Relaxed structures: Ga4NAs2Sb

In Ga4NAs2Sb, every Ga atom was replaced by Al or In. Each began in the structure of Ga4NAs2Sb, and the atoms and the lattice relaxed within its symmetry.

Ga4NAs2Sb (I-4), relaxed in PBEsol:
{"group": "I-4", "cell": {"a": 5.505, "c": 10.8}, "sites": [["As", "2a", 0, 0, 0], ["As", "2d", 0, 0.5, 0.75], ["Ga", "8g", 0.1982, 0.7211, 0.1424], ["N", "2c", 0, 0.5, 0.25], ["Sb", "2b", 0, 0, 0.5]]}

Al4NAs2Sb (I-4), relaxed in PBEsol:
{"group": "I-4", "cell": {"a": 5.48, "c": 10.706}, "sites": [["Al", "8g", 0.1933, 0.719, 0.1455], ["As", "2a", 0, 0, 0], ["As", "2d", 0, 0.5, 0.75], ["N", "2c", 0, 0.5, 0.25], ["Sb", "2b", 0, 0, 0.5]]}

In4NAs2Sb (I-4), relaxed in r2SCAN:
{"group": "I-4", "cell": {"a": 5.956, "c": 11.74}, "sites": [["As", "2a", 0, 0, 0], ["As", "2d", 0, 0.5, 0.75], ["In", "8g", 0.2042, 0.726, 0.1415], ["N", "2c", 0, 0.5, 0.25], ["Sb", "2b", 0, 0, 0.5]]}

In4NAs2Sb (I-4), relaxed in PBEsol:
{"group": "I-4", "cell": {"a": 5.933, "c": 11.679}, "sites": [["As", "2a", 0, 0, 0], ["As", "2d", 0, 0.5, 0.75], ["In", "8g", 0.2039, 0.7259, 0.1417], ["N", "2c", 0, 0.5, 0.25], ["Sb", "2b", 0, 0, 0.5]]}

Al4NAs2Sb (I-4), held on the lattice of Ga4NAs2Sb, relaxed in r2SCAN:
{"group": "I-4", "cell": {"a": 5.513, "c": 10.839}, "sites": [["Al", "8g", 0.194, 0.7186, 0.1447], ["As", "2a", 0, 0, 0], ["As", "2d", 0, 0.5, 0.75], ["N", "2c", 0, 0.5, 0.25], ["Sb", "2b", 0, 0, 0.5]]}

Al4NAs2Sb (I-4), held on the lattice of Ga4NAs2Sb, relaxed in PBEsol:
{"group": "I-4", "cell": {"a": 5.505, "c": 10.8}, "sites": [["Al", "8g", 0.1932, 0.7186, 0.1453], ["As", "2a", 0, 0, 0], ["As", "2d", 0, 0.5, 0.75], ["N", "2c", 0, 0.5, 0.25], ["Sb", "2b", 0, 0, 0.5]]}
